Relaxed structures: WPb2

In WPb2, every Pb atom was replaced by C or Sn. Each began in the structure of WPb2, and the atoms and the lattice relaxed within its symmetry.

WSn2 (P6222), held on the lattice of WPb2, relaxed in PBEsol (GPAW):
{"group": "P6_222", "cell": {"a": 5.449, "c": 7.535}, "sites": [["Sn", "6j", 0.1708, 0.3415, 0.5], ["W", "3d", 0, 0.5, "1/6"]]}
